Relaxed structures: Zr4HfO10

Biaxial strain was applied to Zr4HfO10 in the (0001) plane. Positive strain is tensile. Indices refer to the conventional cell of the ordered crystal (R-3m). On the cubic axes of the simpler crystal in which Hf and Zr aren't told apart, (0001) is of the type {111}. The atoms and the rest of the lattice relaxed, so that the only stress is the imposed one.

Zr4HfO10 (R-3m), -1% biaxial strain in the (0001) plane, relaxed in PBEsol:
{"group": "R-3m", "cell": {"a": 3.542, "c": 44.369}, "sites": [["Hf", "3a", 0, 0, 0], ["O", "6c", 0, 0, 0.0495], ["O", "6c", 0, 0, 0.1502], ["O", "6c", 0, 0, 0.2499], ["O", "6c", 0, 0, 0.35], ["O", "6c", 0, 0, 0.4497], ["Zr", "6c", 0, 0, 0.2001], ["Zr", "6c", 0, 0, 0.3998]]}

Zr4HfO10 (R-3m), +1% biaxial strain in the (0001) plane, relaxed in PBEsol:
{"group": "R-3m", "cell": {"a": 3.614, "c": 43.299}, "sites": [["Hf", "3a", 0, 0, 0], ["O", "6c", 0, 0, 0.0499], ["O", "6c", 0, 0, 0.1498], ["O", "6c", 0, 0, 0.2504], ["O", "6c", 0, 0, 0.3495], ["O", "6c", 0, 0, 0.4501], ["Zr", "6c", 0, 0, 0.2001], ["Zr", "6c", 0, 0, 0.3998]]}

Zr4HfO10 (R-3m), +2% biaxial strain in the (0001) plane, relaxed in PBEsol:
{"group": "R-3m", "cell": {"a": 3.649, "c": 42.796}, "sites": [["Hf", "3a", 0, 0, 0], ["O", "6c", 0, 0, 0.0502], ["O", "6c", 0, 0, 0.1495], ["O", "6c", 0, 0, 0.2506], ["O", "6c", 0, 0, 0.3493], ["O", "6c", 0, 0, 0.4504], ["Zr", "6c", 0, 0, 0.2001], ["Zr", "6c", 0, 0, 0.3998]]}

Zr4HfO10 (R-3m), +2% biaxial strain in the (0001) plane, other dimensions held, relaxed in PBEsol:
{"group": "R-3m", "cell": {"a": 3.649, "c": 43.823}, "sites": [["Hf", "3a", 0, 0, 0], ["O", "6c", 0, 0, 0.0498], ["O", "6c", 0, 0, 0.1498], ["O", "6c", 0, 0, 0.2503], ["O", "6c", 0, 0, 0.3496], ["O", "6c", 0, 0, 0.4501], ["Zr", "6c", 0, 0, 0.2001], ["Zr", "6c", 0, 0, 0.3998]]}
